Relaxed structures from a DFT study of interstitial Cu in RuSi (P213)

They can include metastable forms and reference structures, such as a clean host or a free molecule. Learned potentials proposed many of the starting structures, and made any amorphous part.

A periodic cell (CuRu36Si36, charge +1), relaxed in DD-RSH-CAM:
73
Lattice="0 -4.7051 -9.4102 -9.4102 0 4.7051 -4.7051 9.4102 0" pbc="T T T"
Ru -5.256 2.932 -7.658
Si -2.808 -2.76 -7.475
Si -5.072 -4.341 -6.686
Si -5.106 0.42 -6.695
Si -5.14 5.121 -6.686
Ru -7.578 -0.551 -6.488
Ru -2.926 -0.557 -6.483
Ru -7.595 4.158 -6.517
Ru -6.384 -3.023 -5.379
Si -9.271 -1.974 -5.386
Ru -1.783 -2.918 -5.285
Ru -11.179 1.787 -5.271
Ru -6.442 1.877 -5.32
Si -4.276 -1.971 -5.125
Si -8.993 2.813 -5.116
Si -4.268 2.791 -5.097
Si -11.353 -0.387 -4.296
Si -1.922 -0.422 -4.306
Si -6.368 -0.143 -4.339
Si -11.337 4.276 -4.333
Si -6.615 4.301 -4.308
Ru -8.851 -4.136 -4.188
Ru -8.823 0.649 -4.138
Ru -4.113 0.562 -4.145
Ru -8.803 5.248 -4.143
Ru -4.142 5.263 -4.142
Cu -7.786 -1.617 -3.974
Ru -10.051 -1.793 -2.935
Ru -5.271 -1.842 -2.904
Ru -9.987 2.932 -2.911
Ru -5.264 2.905 -2.906
Ru -5.28 7.601 -2.926
Si -12.164 1.932 -2.775
Si -2.789 1.957 -2.791
Si -7.472 6.631 -2.769
Si -7.467 1.955 -2.743
Si -7.432 -3.034 -2.495
Si -9.815 0.4 -1.947
Si -5.126 0.368 -1.916
Si -9.773 5.107 -1.931
Si -5.108 5.106 -1.942
Ru -2.934 -0.596 -1.798
Ru -12.321 4.124 -1.786
Ru -7.601 4.133 -1.781
Ru -2.902 4.149 -1.793
Ru -7.615 -0.579 -1.711
Ru -1.872 1.734 -0.613
Ru -11.187 1.778 -0.574
Ru -6.492 1.774 -0.562
Ru -6.48 6.48 -0.573
Ru -11.149 6.442 -0.474
Si -9.017 -1.941 -0.397
Si -8.986 2.755 -0.426
Si -4.298 2.755 -0.436
Si -8.971 7.45 -0.398
Si -4.288 7.473 -0.43
Si -11.364 4.267 0.435
Si -6.623 4.289 0.408
Si -6.662 8.969 0.392
Si -6.642 -0.414 0.454
Ru -4.15 0.543 0.548
Ru -4.12 5.28 0.547
Ru -8.847 0.573 0.578
Ru -8.804 5.259 0.581
Ru -5.246 2.918 1.749
Ru -9.97 2.905 1.764
Ru -9.949 7.598 1.799
Si -7.437 1.937 1.918
Si -12.163 6.626 1.947
Si -7.45 6.667 1.909
Si -9.827 0.359 2.758
Si -9.782 5.137 2.77
Ru -12.322 8.81 2.895

A periodic cell (CuRu36Si36, net moment 1 μB), relaxed in DD-RSH-CAM:
73
Lattice="0 -4.7051 -9.4102 -9.4102 0 4.7051 -4.7051 9.4102 0" pbc="T T T"
Ru -5.255 2.933 -7.672
Si -2.812 -2.764 -7.476
Si -5.072 -4.344 -6.686
Si -5.115 0.418 -6.692
Si -5.139 5.126 -6.694
Ru -7.561 -0.566 -6.489
Ru -2.93 -0.561 -6.482
Ru -7.596 4.16 -6.523
Ru -6.379 -3.026 -5.378
Si -9.281 -1.974 -5.389
Ru -1.785 -2.921 -5.277
Ru -11.182 1.792 -5.269
Ru -6.423 1.903 -5.318
Si -4.275 -1.974 -5.123
Si -8.987 2.814 -5.113
Si -4.261 2.794 -5.092
Si -11.348 -0.386 -4.293
Si -1.922 -0.422 -4.309
Si -6.377 -0.129 -4.343
Si -11.336 4.277 -4.332
Si -6.61 4.294 -4.311
Ru -8.84 -4.134 -4.199
Ru -4.113 0.561 -4.144
Ru -8.839 0.659 -4.138
Ru -8.799 5.243 -4.138
Ru -4.146 5.268 -4.141
Cu -7.794 -1.609 -3.977
Ru -10.068 -1.813 -2.934
Ru -5.273 -1.84 -2.91
Ru -9.987 2.936 -2.911
Ru -5.262 2.903 -2.894
Ru -5.28 7.602 -2.928
Si -12.169 1.939 -2.775
Si -2.796 1.963 -2.794
Si -7.471 6.629 -2.769
Si -7.465 1.95 -2.747
Si -7.438 -3.026 -2.494
Si -9.812 0.388 -1.953
Si -5.129 0.365 -1.915
Si -9.772 5.109 -1.927
Si -5.108 5.106 -1.942
Ru -2.935 -0.603 -1.798
Ru -12.32 4.13 -1.777
Ru -7.603 4.129 -1.776
Ru -2.9 4.161 -1.79
Ru -7.602 -0.57 -1.706
Ru -1.889 1.734 -0.624
Ru -11.189 1.771 -0.585
Ru -6.491 1.78 -0.558
Ru -6.48 6.477 -0.574
Ru -11.15 6.443 -0.473
Si -9.017 -1.938 -0.407
Si -8.992 2.751 -0.424
Si -4.293 2.752 -0.439
Si -8.972 7.446 -0.398
Si -4.286 7.472 -0.434
Si -11.367 4.273 0.439
Si -6.621 4.283 0.411
Si -6.662 8.972 0.39
Si -6.64 -0.415 0.453
Ru -4.154 0.536 0.546
Ru -8.843 0.57 0.582
Ru -8.797 5.259 0.584
Ru -4.119 5.28 0.551
Ru -5.238 2.911 1.746
Ru -9.988 2.907 1.764
Ru -9.95 7.596 1.802
Si -7.434 1.935 1.919
Si -12.162 6.623 1.948
Si -7.442 6.663 1.914
Si -9.826 0.361 2.765
Si -9.77 5.133 2.782
Ru -12.321 8.809 2.892

A periodic cell (CuRu36Si36, charge -1), relaxed in HSE06 with forces of up to 0.19 eV/Å left:
73
Lattice="0 -4.7051 -9.4102 -9.4102 0 4.7051 -4.7051 9.4102 0" pbc="T T T"
Ru -5.258 2.941 -7.685
Si -2.811 -2.77 -7.474
Si -5.071 -4.349 -6.692
Si -5.128 0.411 -6.686
Si -5.139 5.13 -6.709
Ru -7.532 -0.585 -6.491
Ru -2.941 -0.576 -6.476
Ru -7.605 4.149 -6.526
Ru -6.374 -3.028 -5.38
Si -9.29 -1.965 -5.392
Ru -1.777 -2.926 -5.279
Ru -11.175 1.794 -5.271
Ru -6.397 1.933 -5.312
Si -4.269 -1.984 -5.118
Si -8.981 2.809 -5.103
Si -4.249 2.795 -5.082
Si -6.382 -0.116 -4.36
Si -11.35 -0.38 -4.284
Si -1.925 -0.419 -4.311
Si -11.336 4.28 -4.333
Si -6.603 4.289 -4.319
Ru -8.827 -4.123 -4.212
Ru -4.109 0.562 -4.134
Ru -8.854 0.657 -4.128
Ru -8.791 5.239 -4.126
Ru -4.141 5.279 -4.129
Cu -7.791 -1.605 -3.992
Ru -10.072 -1.825 -2.94
Ru -5.28 -1.832 -2.922
Ru -9.995 2.947 -2.916
Ru -5.26 2.912 -2.883
Ru -5.279 7.615 -2.931
Si -12.176 1.952 -2.773
Si -7.462 1.951 -2.752
Si -2.799 1.973 -2.794
Si -7.467 6.63 -2.77
Si -7.453 -3.012 -2.495
Si -9.818 0.379 -1.956
Si -5.131 0.359 -1.918
Si -9.774 5.112 -1.925
Si -5.106 5.105 -1.939
Ru -2.941 -0.612 -1.794
Ru -12.327 4.134 -1.766
Ru -7.615 4.118 -1.765
Ru -2.91 4.162 -1.773
Ru -7.613 -0.569 -1.715
Ru -1.897 1.729 -0.633
Ru -11.194 1.765 -0.601
Ru -6.489 1.77 -0.563
Ru -6.471 6.468 -0.586
Ru -11.148 6.447 -0.481
Si -9.018 -1.937 -0.409
Si -9.004 2.746 -0.417
Si -4.294 2.742 -0.445
Si -8.971 7.437 -0.4
Si -4.284 7.469 -0.434
Si -6.644 -0.417 0.445
Si -11.37 4.285 0.44
Si -6.626 4.28 0.416
Si -6.661 8.971 0.383
Ru -4.148 0.531 0.543
Ru -8.835 0.573 0.592
Ru -8.796 5.264 0.595
Ru -4.12 5.285 0.566
Ru -5.231 2.905 1.737
Ru -10.01 2.919 1.762
Ru -9.954 7.598 1.794
Si -7.428 1.933 1.92
Si -7.428 6.655 1.92
Si -12.157 6.62 1.955
Si -9.82 0.367 2.771
Si -9.754 5.127 2.795
Ru -12.326 8.803 2.894

A periodic cell (CuRu36Si36, charge -1), relaxed in DD-RSH-CAM:
73
Lattice="0 -4.7051 -9.4102 -9.4102 0 4.7051 -4.7051 9.4102 0" pbc="T T T"
Ru -5.26 2.936 -7.678
Si -2.811 -2.765 -7.48
Si -5.07 -4.348 -6.692
Si -5.128 0.413 -6.687
Si -5.135 5.133 -6.711
Ru -7.531 -0.576 -6.492
Ru -2.936 -0.564 -6.475
Ru -7.596 4.158 -6.528
Ru -6.372 -3.033 -5.383
Si -9.297 -1.976 -5.396
Ru -1.784 -2.922 -5.277
Ru -11.178 1.797 -5.264
Ru -6.415 1.931 -5.312
Si -4.27 -1.979 -5.121
Si -8.982 2.813 -5.106
Si -4.253 2.799 -5.082
Si -6.376 -0.121 -4.359
Si -11.35 -0.387 -4.284
Si -1.924 -0.419 -4.303
Si -11.334 4.277 -4.332
Si -6.603 4.292 -4.315
Ru -8.822 -4.134 -4.217
Ru -4.11 0.56 -4.141
Ru -8.852 0.653 -4.132
Ru -8.795 5.238 -4.134
Ru -4.144 5.28 -4.14
Cu -7.798 -1.606 -3.987
Ru -10.067 -1.817 -2.922
Ru -5.283 -1.846 -2.918
Ru -9.993 2.939 -2.91
Ru -5.26 2.907 -2.879
Ru -5.278 7.606 -2.928
Si -12.178 1.949 -2.772
Si -7.464 1.952 -2.753
Si -2.807 1.977 -2.794
Si -7.471 6.628 -2.769
Si -7.451 -3.023 -2.492
Si -9.816 0.381 -1.947
Si -5.13 0.356 -1.917
Si -9.777 5.112 -1.925
Si -5.104 5.11 -1.941
Ru -2.933 -0.611 -1.798
Ru -12.317 4.131 -1.766
Ru -7.607 4.126 -1.771
Ru -2.901 4.18 -1.778
Ru -7.595 -0.567 -1.711
Ru -1.915 1.73 -0.633
Ru -11.201 1.769 -0.591
Ru -6.491 1.778 -0.558
Ru -6.476 6.472 -0.578
Ru -11.146 6.45 -0.471
Si -9.017 -1.933 -0.413
Si -4.29 2.747 -0.447
Si -9.003 2.75 -0.42
Si -8.97 7.44 -0.4
Si -4.283 7.476 -0.434
Si -11.366 4.282 0.442
Si -6.624 4.279 0.42
Si -6.654 8.974 0.381
Si -6.639 -0.417 0.45
Ru -4.153 0.526 0.54
Ru -8.841 0.568 0.579
Ru -8.799 5.257 0.586
Ru -4.122 5.284 0.558
Ru -5.228 2.899 1.743
Ru -10.008 2.905 1.761
Ru -9.948 7.592 1.801
Si -7.434 1.932 1.917
Si -7.435 6.654 1.918
Si -12.158 6.621 1.952
Si -9.823 0.369 2.771
Si -9.76 5.122 2.79
Ru -12.316 8.81 2.884
